Relaxed structures: CdZnSe2

In CdZnSe2, every Se atom was replaced by S or Te. Each began in the structure of CdZnSe2, and the atoms and the lattice relaxed within its symmetry.

CdZnSe2 (P-4m2), relaxed in LDA (SIESTA):
{"group": "P-4m2", "cell": {"a": 4.114, "c": 5.896}, "sites": [["Cd", "1a", 0, 0, 0], ["Se", "2g", 0, 0.5, 0.7284], ["Zn", "1c", 0.5, 0.5, 0.5]]}

CdZnS2 (P-4m2), relaxed in LDA (SIESTA):
{"group": "P-4m2", "cell": {"a": 3.911, "c": 5.626}, "sites": [["Cd", "1a", 0, 0, 0], ["S", "2g", 0, 0.5, 0.7261], ["Zn", "1c", 0.5, 0.5, 0.5]]}

CdZnTe2 (P-4m2), relaxed in PBE (VASP):
{"group": "P-4m2", "cell": {"a": 4.509, "c": 6.445}, "sites": [["Cd", "1a", 0, 0, 0], ["Te", "2g", 0, 0.5, 0.7301], ["Zn", "1c", 0.5, 0.5, 0.5]]}

CdZnS2 (P-4m2), held on the lattice of CdZnSe2, relaxed in PBE (VASP):
{"group": "P-4m2", "cell": {"a": 4.2, "c": 6.022}, "sites": [["Cd", "1a", 0, 0, 0], ["S", "2g", 0, 0.5, 0.7263], ["Zn", "1c", 0.5, 0.5, 0.5]]}

CdZnS2 (P-4m2), held on the lattice of CdZnSe2, relaxed in LDA (SIESTA):
{"group": "P-4m2", "cell": {"a": 4.114, "c": 5.896}, "sites": [["Cd", "1a", 0, 0, 0], ["S", "2g", 0, 0.5, 0.7284], ["Zn", "1c", 0.5, 0.5, 0.5]]}
